Monoclinic HfMoS3 from first principles

This crystal was built from TiMoS3 (P21/m) by replacing Ti by Hf.

PBEsol: plane-wave DFT (VASP), gave the structure
MACE-MPA-0: machine-learned potential, relaxed for itself

Computing times, on virtual CPUs of a shared Intel Xeon server
Method | k-points | One run
PBEsol (VASP) | 6×10×4 | not given
r2SCAN (GPAW) | 6×10×4 | 5.3 min on 8 CPUs
HSE06 (VASP) | 3×6×2 | not given
MACE-MPA-0 | n/a | under 1 s on 1 CPU
One run is the wall time to compute the 10-atom cell from scratch, at fixed geometry with those k-points, plus any analysis of its bands, orbitals and charges, which differs between methods.

The formation energy's elemental references include the S8 molecule. The density of states is a broadened average over interpolated bands, and can be 20% or more from the value at the Fermi level itself.

Formation energy (eV/atom): PBEsol gives −1.241, MACE-MPA-0 gives −1.128
Volume per atom (Å³): PBEsol gives 17.36, MACE-MPA-0 gives 18.12
Bulk modulus (GPa): MACE-MPA-0 gives 88
Density of states at E_F (states/eV per atom): PBEsol gives 0.27

It has no band gap in PBEsol, and the states at the Fermi level are mainly Mo d and Hf d.

At 0 K, MACE-MPA-0 finds it unstable, with imaginary vibration in a supercell of 80 atoms (down to 51i cm⁻¹).

The crystal is monoclinic (P21/m). Its primitive cell in extended XYZ format, in Å:
10
Lattice="6.1685 0 -0.0174 0 3.2965 0 -2.3624 0 8.5456" pbc="T T T"
S 5.666 2.472 1.565
S -1.86 0.824 6.964
S 1.141 2.472 6.963
S 2.665 0.824 1.566
S 3.269 2.472 4.326
S 0.537 0.824 4.202
Hf 1.546 2.472 0.048
Hf 2.26 0.824 8.481
Mo -0.76 2.472 5.308
Mo 4.566 0.824 3.22